Relaxed structures: SiSn

In SiSn, every Sn atom was replaced by C or Ge. Each began in the structure of SiSn, and the atoms and the lattice relaxed within its symmetry.

SiSn (Pnnm), relaxed in r2SCAN (VASP):
{"group": "Pnnm", "cell": {"a": 6.01, "b": 8.46, "c": 4.254}, "sites": [["Si", "4g", 0.1021, 0.1179, 0.5], ["Sn", "4g", 0.1482, 0.6307, 0.5]]}

SiSn (Pnnm), relaxed in PBEsol (GPAW):
{"group": "Pnnm", "cell": {"a": 5.984, "b": 8.428, "c": 4.241}, "sites": [["Si", "4g", 0.1027, 0.1183, 0.5], ["Sn", "4g", 0.148, 0.6304, 0.5]]}

SiC (Pnnm), relaxed in r2SCAN (VASP):
{"group": "Pnnm", "cell": {"a": 4.432, "b": 6.329, "c": 3.088}, "sites": [["C", "4g", 0.0785, 0.6144, 0.5], ["Si", "4g", 0.1714, 0.1417, 0.5]]}

SiC (Pnnm), relaxed in HSE06 (VASP):
{"group": "Pnnm", "cell": {"a": 4.422, "b": 6.309, "c": 3.078}, "sites": [["C", "4g", 0.0773, 0.6137, 0.5], ["Si", "4g", 0.1722, 0.1419, 0.5]]}

SiGe (Pnnm), relaxed in r2SCAN (VASP):
{"group": "Pnnm", "cell": {"a": 5.536, "b": 7.847, "c": 3.927}, "sites": [["Ge", "4g", 0.1305, 0.6269, 0.5], ["Si", "4g", 0.1199, 0.1232, 0.5]]}

SiGe (Pnnm), relaxed in PBEsol (GPAW):
{"group": "Pnnm", "cell": {"a": 5.543, "b": 7.861, "c": 3.937}, "sites": [["Ge", "4g", 0.1308, 0.6267, 0.5], ["Si", "4g", 0.1196, 0.1232, 0.5]]}

SiGe (Pnnm), held on the lattice of SiSn, relaxed in r2SCAN (VASP):
{"group": "Pnnm", "cell": {"a": 6.01, "b": 8.46, "c": 4.254}, "sites": [["Ge", "4g", 0.1327, 0.6272, 0.5], ["Si", "4g", 0.1176, 0.1227, 0.5]]}

SiGe (Pnnm), held on the lattice of SiSn, relaxed in PBEsol (GPAW):
{"group": "Pnnm", "cell": {"a": 5.984, "b": 8.428, "c": 4.241}, "sites": [["Ge", "4g", 0.1325, 0.6271, 0.5], ["Si", "4g", 0.1178, 0.1227, 0.5]]}

SiGe (Pnnm), held on the lattice of SiSn, relaxed in HSE06 (VASP):
{"group": "Pnnm", "cell": {"a": 6.011, "b": 8.437, "c": 4.243}, "sites": [["Ge", "4g", 0.1328, 0.6272, 0.5], ["Si", "4g", 0.1177, 0.1227, 0.5]]}
